Relaxed structures: W2Mo2Co

Films of W2Mo2Co with (010) faces were cut to different thicknesses. Each has the bulk's composition, and bare surfaces. Indices refer to the conventional cell of the ordered crystal (Cm). On the tetragonal axes of the simpler crystal in which Mo and W aren't told apart, (010) is of the type {001}. The in-plane lattice was held at the bulk's, and all atoms relaxed.

W2Mo2Co (Cm), spin-polarized, relaxed in PBEsol:
{"group": "Cm", "cell": {"a": 9.674, "b": 3.13, "c": 6.839, "beta": 134.98}, "sites": [["Co", "2a", 0.404, 0, 0.2015], ["Mo", "2a", 0.0999, 0.5, 0.7975], ["Mo", "2a", 0.2959, 0.5, 0.395], ["W", "2a", 0.003, 0, 0.0047], ["W", "2a", 0.1972, 0, 0.6013]]}

The (010) surface of W2Mo2Co (Cm), 4.7 Å film, spin-polarized, relaxed in r2SCAN:
15
Lattice="6.9264 0.0015 0 -0.0009 6.9231 0 0 0 16.1296" pbc="T T F"
Mo 4.673 0.877 6.496
Mo 6.207 4.632 6.619
Co 0.728 1.778 6.693
W 3.636 3.945 6.798
W 2.004 6.13 6.842
Mo 2.933 1.455 8.065
W 5.634 2.62 8.065
Mo 1.354 3.867 8.065
Co 4.299 5.946 8.065
W 6.689 6.786 8.065
W 3.636 3.945 9.332
W 2.004 6.13 9.288
Co 0.728 1.778 9.437
Mo 6.207 4.632 9.51
Mo 4.673 0.877 9.634

The (010) surface of W2Mo2Co (Cm), 4.7 Å film, spin-polarized, relaxed in PBEsol:
15
Lattice="6.8436 0.0014 0 -0.001 6.8386 0 0 0 16.1296" pbc="T T F"
Mo 4.755 0.715 6.501
Mo 6.011 4.57 6.607
Co 0.803 1.776 6.798
W 3.507 3.875 6.79
W 2.012 6.144 6.766
Mo 2.888 1.423 8.065
W 5.548 2.566 8.065
Mo 1.243 3.955 8.065
Co 4.227 5.894 8.065
W 6.661 6.722 8.065
Co 0.803 1.776 9.331
W 3.507 3.875 9.34
W 2.012 6.144 9.363
Mo 6.011 4.57 9.522
Mo 4.755 0.715 9.628

The (010) surface of W2Mo2Co (Cm), 6.3 Å film, spin-polarized, relaxed in r2SCAN:
20
Lattice="6.9264 0.0015 0 -0.0009 6.9231 0 0 0 17.6945" pbc="T T F"
Mo 4.873 0.739 6.626
Mo 6.239 4.792 6.621
W 3.415 3.477 6.671
W 2.067 6.247 6.678
Co 0.708 2.054 6.754
Mo 2.797 1.367 7.997
W 5.546 2.787 7.985
Mo 1.396 4.165 7.987
Co 4.151 5.542 7.992
W 6.898 6.914 7.991
Mo 4.86 0.705 9.707
Co 0.688 2.08 9.702
W 3.435 3.452 9.704
Mo 6.259 4.829 9.698
W 2.082 6.248 9.709
Co 4.171 5.517 10.941
W 6.879 0.016 11.023
W 5.531 2.786 11.017
Mo 2.776 1.33 11.074
Mo 1.409 4.2 11.068

The (010) surface of W2Mo2Co (Cm), 6.3 Å film, spin-polarized, relaxed in PBEsol:
20
Lattice="6.8436 0.0014 0 -0.001 6.8386 0 0 0 17.6945" pbc="T T F"
Mo 4.836 0.733 6.613
W 3.354 3.417 6.646
Mo 6.186 4.716 6.607
W 2.036 6.199 6.653
Co 0.696 2.028 6.809
Mo 2.763 1.358 8.01
W 5.48 2.753 7.998
Mo 1.376 4.119 7.998
Co 4.091 5.464 7.956
W 6.816 6.834 8.004
Mo 4.798 0.7 9.696
Co 0.67 2.044 9.738
W 3.395 3.414 9.691
Mo 6.184 4.778 9.684
W 2.058 6.172 9.697
Co 4.117 5.448 10.886
W 5.459 2.781 11.042
W 6.776 6.837 11.048
Mo 2.765 1.296 11.087
Mo 1.414 4.151 11.082

The (010) surface of W2Mo2Co (Cm), 7.8 Å film, spin-polarized, relaxed in r2SCAN:
25
Lattice="6.9264 0.0015 0 -0.0009 6.9231 0 0 0 19.2593" pbc="T T F"
Mo 4.874 0.872 6.575
W 3.393 3.349 6.629
Mo 6.406 4.798 6.569
W 1.94 6.254 6.631
Co 0.71 2.043 6.776
Co 4.156 5.536 7.875
Mo 2.787 1.328 8.043
W 5.545 2.833 8.025
Mo 1.432 4.155 8.038
W 6.85 6.92 8.043
Mo 4.803 0.662 9.63
Co 0.667 2.055 9.63
W 3.516 3.533 9.63
Mo 6.181 4.888 9.63
W 2.139 6.174 9.63
Mo 2.787 1.328 11.217
W 5.545 2.833 11.234
Mo 1.432 4.155 11.222
W 6.85 6.92 11.216
Co 4.156 5.536 11.385
Co 0.71 2.043 12.483
W 3.393 3.349 12.63
W 1.94 6.254 12.629
Mo 4.874 0.872 12.684
Mo 6.406 4.798 12.69

The (010) surface of W2Mo2Co (Cm), 7.8 Å film, spin-polarized, relaxed in PBEsol:
25
Lattice="6.8436 0.0014 0 -0.001 6.8386 0 0 0 19.2593" pbc="T T F"
Mo 4.862 0.801 6.587
W 3.314 3.351 6.62
Mo 6.302 4.689 6.575
W 1.965 6.252 6.629
Co 0.705 2.022 6.822
Co 4.087 5.438 7.802
Mo 2.767 1.338 8.049
W 5.467 2.778 8.021
Mo 1.395 4.124 8.036
W 6.775 6.822 8.044
Mo 4.765 0.637 9.63
Co 0.644 2.028 9.63
W 3.456 3.516 9.63
Mo 6.1 4.8 9.63
W 2.133 6.131 9.63
Mo 2.767 1.338 11.21
W 5.467 2.778 11.239
Mo 1.395 4.124 11.224
W 6.775 6.822 11.216
Co 4.087 5.438 11.457
Co 0.705 2.022 12.437
W 3.314 3.351 12.639
W 1.965 6.252 12.63
Mo 4.862 0.801 12.672
Mo 6.302 4.689 12.684

The (010) surface of W2Mo2Co (Cm), 9.4 Å film, spin-polarized, relaxed in r2SCAN:
30
Lattice="6.9264 0.0015 0 -0.0009 6.9231 0 0 0 20.8241" pbc="T T F"
Mo 4.822 0.76 6.623
Mo 6.261 4.838 6.616
W 3.458 3.471 6.661
W 2.046 6.192 6.664
Co 0.704 2.049 6.783
Mo 2.795 1.343 8.011
W 5.546 2.812 8.013
Mo 1.42 4.157 8.012
Co 4.15 5.543 8.014
W 6.877 6.913 8.017
Mo 4.844 0.69 9.666
Co 0.684 2.064 9.676
W 3.471 3.482 9.661
Mo 6.231 4.857 9.66
W 2.097 6.227 9.668
Co 4.146 5.527 11.148
W 0.009 0.019 11.163
Mo 2.768 1.395 11.164
W 5.56 2.766 11.156
Mo 1.38 4.151 11.158
Mo 4.884 0.697 12.812
Co 0.688 2.08 12.81
W 3.414 3.451 12.807
Mo 6.258 4.805 12.813
W 2.082 6.272 12.811
Co 4.167 5.511 14.041
W 6.921 0.01 14.163
Mo 2.798 1.376 14.208
W 5.509 2.731 14.16
Mo 1.358 4.221 14.201

The (010) surface of W2Mo2Co (Cm), 9.4 Å film, spin-polarized, relaxed in PBEsol (doubtful):
30
Lattice="6.8436 0.0014 0 -0.001 6.8386 0 0 0 20.8241" pbc="T T F"
Mo 4.838 0.748 6.616
W 3.351 3.39 6.641
Mo 6.212 4.722 6.61
W 2.019 6.216 6.651
Co 0.703 2.021 6.85
Co 4.075 5.442 7.813
Mo 2.772 1.337 8.037
W 5.474 2.775 8.02
Mo 1.395 4.125 8.019
W 6.791 6.823 8.03
Co 0.658 2.045 9.595
Mo 4.785 0.655 9.673
W 3.439 3.468 9.665
Mo 6.129 4.805 9.665
W 2.098 6.148 9.668
W 0.018 0.048 11.159
Mo 2.708 1.385 11.159
W 5.52 2.729 11.156
Mo 1.363 4.074 11.152
Co 4.08 5.465 11.229
Mo 4.818 0.706 12.805
W 3.37 3.403 12.794
Mo 6.194 4.757 12.787
W 2.052 6.193 12.804
Co 0.653 2.022 13.011
Co 4.125 5.441 13.974
Mo 2.79 1.302 14.214
W 5.442 2.798 14.173
Mo 1.416 4.167 14.209
W 6.772 6.81 14.183
